Relaxed structures: BaSi4O9

In BaSi4O9, one O atom in 18 (3-fold site) was replaced by H, S or Se. All runs used one cell of 28 atoms, in which the atoms and the lattice relaxed.

H substituting for O (3-fold site) in BaSi4O9 (P-6c2), 1 in 18, spin-polarized, relaxed in r2SCAN (VASP):
28
Lattice="6.6073 0.0867 -0.0679 -3.2284 5.696 -0.045 -0.0992 -0.133 9.3206" pbc="T T T"
Ba -3.141 5.694 0.008
O 1.468 3.794 0.901
O -0.665 4.984 0.962
H -0.964 2.284 1.091
O 1.787 1.469 2.19
Si 2.026 3.097 2.241
O 3.659 3.312 2.223
Si 4.93 2.274 2.323
Si 2.774 0.154 2.36
O 4.275 0.783 2.474
O -0.737 2.479 3.641
O 1.439 3.791 3.555
O -0.82 5.024 3.635
Ba 3.287 5.711 4.451
Si -0.001 3.763 4.605
O 0.76 2.494 5.576
O 0.783 5.033 5.568
O -1.453 3.778 5.669
Si 3.71 0.241 6.886
O 4.778 1.49 6.859
Si 1.624 2.382 6.915
Si 4.588 3.124 6.898
O 2.197 0.843 6.953
O 2.951 3.366 6.972
O 0.698 2.535 8.23
O 0.797 5.163 8.232
O -1.442 3.679 8.346
Si 0.101 3.919 9.105

H substituting for O (3-fold site) in BaSi4O9 (P-6c2), 1 in 18, spin-polarized, relaxed in PBEsol (VASP):
28
Lattice="6.567 0.055 -0.0329 -3.2361 5.6898 -0.0255 -0.0488 -0.0718 9.376" pbc="T T T"
O 1.47 3.831 0.956
O -0.73 5.001 0.972
H -0.822 2.413 1.106
O 1.759 1.471 2.245
Si 2.021 3.108 2.297
O 3.661 3.341 2.262
Si 2.788 0.167 2.354
O 4.321 0.777 2.388
Si 4.941 2.305 2.357
O 1.471 3.803 3.64
O -0.713 2.467 3.691
O -0.803 5.033 3.666
Ba 6.526 0.02 4.649
Si 0.007 3.78 4.661
O 0.791 5.058 5.622
O 0.727 2.498 5.665
O -1.464 3.821 5.69
O 4.775 1.502 6.949
Si 3.711 0.239 6.957
O 2.177 0.823 7.029
Si 1.601 2.375 7.011
Si 4.553 3.141 6.979
O 2.913 3.386 7.058
O 0.821 5.135 8.312
O 0.7 2.499 8.365
O -1.449 3.739 8.4
Si 0.092 3.908 9.225
Ba -3.212 5.585 9.321

S substituting for O (3-fold site) in BaSi4O9 (P-6c2), 1 in 18, relaxed in r2SCAN (VASP):
28
Lattice="6.6572 0.066 -0.2 -3.2718 5.649 0.0175 -0.2896 -0.1384 9.513" pbc="T T T"
Ba 3.531 5.271 -0.153
S -1.202 2.217 0.668
O -0.621 5.099 0.905
O 1.485 3.808 1.006
O 1.703 1.412 2.283
Si 2.769 0.14 2.352
Si 4.788 2.306 2.402
Si 1.889 3.045 2.371
O 3.512 3.343 2.529
O 4.235 0.779 2.665
O -0.967 4.899 3.622
O -0.763 2.377 3.74
O 1.303 3.749 3.686
Ba 3.157 5.628 4.594
Si -0.15 3.711 4.7
O -1.689 3.682 5.62
O 0.593 2.474 5.747
O 0.563 4.984 5.701
Si 4.527 3.085 6.81
O 4.697 1.452 6.861
Si 3.606 0.205 7.013
O 2.111 0.855 7.047
Si 1.534 2.391 7.044
O 2.887 3.377 6.984
O -1.442 3.882 8.188
O 0.71 2.555 8.408
O 0.725 5.094 8.411
Si -0.075 3.827 9.315

S substituting for O (3-fold site) in BaSi4O9 (P-6c2), 1 in 18, relaxed in PBEsol (VASP):
28
Lattice="6.6461 0.0683 -0.1917 -3.2645 5.6433 0.0111 -0.2763 -0.1418 9.5445" pbc="T T T"
Ba 3.5 5.192 -0.123
S -1.159 2.19 0.635
O -0.656 5.079 0.918
O 1.479 3.811 1.012
O 1.699 1.414 2.309
Si 2.77 0.141 2.37
Si 4.806 2.312 2.384
Si 1.894 3.049 2.384
O 3.529 3.365 2.501
O 4.254 0.775 2.654
O -0.735 2.375 3.731
O 1.334 3.769 3.715
O -0.957 4.91 3.658
Ba 3.159 5.634 4.616
Si -0.138 3.71 4.717
O -1.687 3.683 5.625
O 0.586 2.446 5.749
O 0.596 4.962 5.738
Si 4.526 3.086 6.836
O 4.709 1.448 6.894
O 2.883 3.388 7.008
Si 3.609 0.2 7.057
O 2.106 0.846 7.064
Si 1.532 2.39 7.058
O -1.448 3.901 8.215
O 0.711 2.556 8.431
O 0.733 5.102 8.471
Si -0.082 3.813 9.354

Se substituting for O (3-fold site) in BaSi4O9 (P-6c2), 1 in 18, relaxed in r2SCAN (VASP):
28
Lattice="6.698 0.0911 -0.2476 -3.2699 5.6579 0.02 -0.3585 -0.1735 9.5442" pbc="T T T"
Ba 3.591 5.146 -0.151
Se 5.412 2.244 0.367
O -0.574 5.14 0.875
O 1.5 3.827 1
Si 2.755 0.133 2.347
O 1.69 1.408 2.265
Si 4.756 2.295 2.437
Si 1.867 3.04 2.366
O 3.487 3.34 2.565
O 4.2 0.776 2.742
O -1.013 4.873 3.589
O 1.258 3.739 3.671
O -0.799 2.349 3.782
Ba 3.144 5.638 4.582
Si -0.18 3.709 4.698
O -1.72 3.69 5.625
O 0.534 4.997 5.68
O 0.574 2.49 5.756
O 4.697 1.465 6.8
Si 4.54 3.102 6.761
Si 3.601 0.221 6.988
O 2.112 0.876 7.037
Si 1.535 2.409 7.035
O 2.898 3.392 6.95
O -1.453 3.878 8.18
O 0.733 2.6 8.407
O 0.715 5.117 8.393
Si -0.081 3.858 9.297

Se substituting for O (3-fold site) in BaSi4O9 (P-6c2), 1 in 18, relaxed in PBEsol (VASP):
28
Lattice="6.6822 0.0925 -0.2389 -3.2611 5.6536 0.0164 -0.3442 -0.1718 9.5753" pbc="T T T"
Ba 3.556 5.051 -0.133
Se -1.23 2.127 0.574
O -0.619 5.129 0.883
O 1.481 3.839 1.022
O 1.684 1.415 2.298
Si 2.753 0.138 2.36
Si 4.777 2.303 2.414
Si 1.872 3.049 2.388
O 3.507 3.365 2.531
O 4.221 0.774 2.724
O -0.996 4.882 3.622
O 1.3 3.759 3.717
O -0.765 2.349 3.771
Ba 3.138 5.648 4.606
Si -0.168 3.711 4.719
O -1.725 3.693 5.623
O 0.562 4.981 5.723
O 0.554 2.464 5.772
O 4.705 1.462 6.832
Si 4.536 3.105 6.783
Si 3.599 0.217 7.036
O 2.891 3.405 6.973
O 2.101 0.87 7.059
Si 1.53 2.411 7.056
O -1.454 3.901 8.198
O 0.745 2.609 8.444
O 0.722 5.131 8.46
Si -0.093 3.849 9.343
